Cs2CuAuI6 (I4/mmm)

The starting structure is a calculated one, made by putting other elements into a structure from the Materials Project or the Crystallography Open Database and relaxing it with the learned potential PET-OMat.

Method
Structure relaxed by HSE06 in a DFT program. Relaxed separately: r2SCAN and the machine-learned potential PET-OMat-S+D3(BJ).

Computing times, on virtual CPUs of a shared AMD EPYC server
Method | k-points | One run
HSE06 | 5×5×5 | 62 s on 12 CPUs
r2SCAN | 5×5×5 | 2.2 min on 1 CPU
r2SCAN+D4 | 5×5×5 | 74 s on 1 CPU
HISS | 3×3×3 | 90 s on 2 CPUs
PET-OMat-S+D3(BJ) | n/a | under 1 s on 1 CPU
One run is the wall time to compute the 10-atom cell from scratch, at fixed geometry with those k-points, plus any analysis of its bands, orbitals and charges, which differs between methods.

Spin-orbit coupling is left out of the properties listed below, though the crystal holds I. The formation energy's elemental references include the I2 molecule.

Structure
The crystal is tetragonal (I4/mmm). Its primitive cell in JSON:
{"lattice_angstrom": [[-4.2084, 4.2084, 6.1596], [4.2084, -4.2084, 6.1596], [4.2084, 4.2084, -6.1596]], "species": ["Cu", "I", "I", "I", "I", "I", "I", "Cs", "Cs", "Au"], "fractional": [[0.0, 0.0, 0.0], [0.1988, 0.1988, 0.0], [0.8012, 0.8012, 0.0], [0.2771, 0.2771, 0.5542], [0.7229, 0.7229, 0.4458], [0.2771, 0.7229, 0.0], [0.7229, 0.2771, 0.0], [0.75, 0.25, 0.5], [0.25, 0.75, 0.5], [0.5, 0.5, 0.0]]}

Properties
Method | Band gap (eV) | Formation energy (eV/atom) | Volume per atom (Å³) | Bulk modulus (GPa)
HSE06 | 1.60 | −0.896 | 43.64 | n/a
r2SCAN | 0.80 | −0.987 | 41.35 | n/a
PET-OMat-S+D3(BJ) | n/a | −0.971 | 39.21 | 13

In HSE06 the gap is nearly direct.

Stability
At 0 K, PBEsol in a DFT program finds no imaginary vibration at the zone centre.